Relaxed structures: HZn2PO5

In HZn2PO5, every O atom was replaced by S or Se. Each began in the structure of HZn2PO5, and the atoms and the lattice relaxed within its symmetry.

HZn2PO5 (P-1), relaxed in PBEsol (Quantum ESPRESSO):
{"group": "P-1", "cell": {"a": 5.5, "b": 5.673, "c": 6.516, "alpha": 77.28, "beta": 77.68, "gamma": 87.38}, "sites": [["H", "2i", 0.4506, 0.907, 0.82], ["O", "2i", 0.0292, 0.2479, 0.5113], ["O", "2i", 0.0525, 0.6143, 0.1347], ["O", "2i", 0.2292, 0.0121, 0.1507], ["O", "2i", 0.3635, 0.8888, 0.7044], ["O", "2i", 0.4038, 0.6182, 0.3311], ["P", "2i", 0.1642, 0.7507, 0.2759], ["Zn", "2i", 0.0304, 0.7386, 0.8113], ["Zn", "2i", 0.3864, 0.2471, 0.5082]]}

HZn2PS5 (P-1), relaxed in r2SCAN (VASP):
{"group": "P-1", "cell": {"a": 6.279, "b": 7.083, "c": 8.742, "alpha": 101.16, "beta": 104.28, "gamma": 90.28}, "sites": [["H", "2i", 0.4769, 0.1525, 0.7722], ["P", "2i", 0.1578, 0.7666, 0.74], ["S", "2i", 0.0195, 0.5964, 0.8639], ["S", "2i", 0.0539, 0.2456, 0.4775], ["S", "2i", 0.229, 0.0346, 0.8893], ["S", "2i", 0.3767, 0.8422, 0.3194], ["S", "2i", 0.4474, 0.6478, 0.7228], ["Zn", "2i", 0.0471, 0.755, 0.1273], ["Zn", "2i", 0.3831, 0.1817, 0.413]]}

HZn2PS5 (P-1), relaxed in PBEsol (Quantum ESPRESSO):
{"group": "P-1", "cell": {"a": 6.202, "b": 7.0, "c": 8.534, "alpha": 101.15, "beta": 103.55, "gamma": 90.77}, "sites": [["H", "2i", 0.4704, 0.1316, 0.7804], ["P", "2i", 0.1583, 0.763, 0.7335], ["S", "2i", 0.0028, 0.5976, 0.86], ["S", "2i", 0.0497, 0.2479, 0.4904], ["S", "2i", 0.2329, 0.0354, 0.8896], ["S", "2i", 0.3787, 0.8485, 0.3164], ["S", "2i", 0.4523, 0.6405, 0.722], ["Zn", "2i", 0.0424, 0.7508, 0.1349], ["Zn", "2i", 0.3824, 0.1876, 0.4227]]}

HZn2PSe5 (P-1), relaxed in PBEsol (Quantum ESPRESSO):
{"group": "P-1", "cell": {"a": 6.397, "b": 7.794, "c": 8.983, "alpha": 102.94, "beta": 103.66, "gamma": 90.67}, "sites": [["H", "2i", 0.4469, 0.132, 0.7659], ["P", "2i", 0.1599, 0.7512, 0.7298], ["Se", "2i", 0.0066, 0.5878, 0.8549], ["Se", "2i", 0.0469, 0.2483, 0.5021], ["Se", "2i", 0.2333, 0.0227, 0.9029], ["Se", "2i", 0.3745, 0.8436, 0.3138], ["Se", "2i", 0.4839, 0.6532, 0.7278], ["Zn", "2i", 0.1, 0.8417, 0.0742], ["Zn", "2i", 0.3666, 0.1677, 0.4101]]}
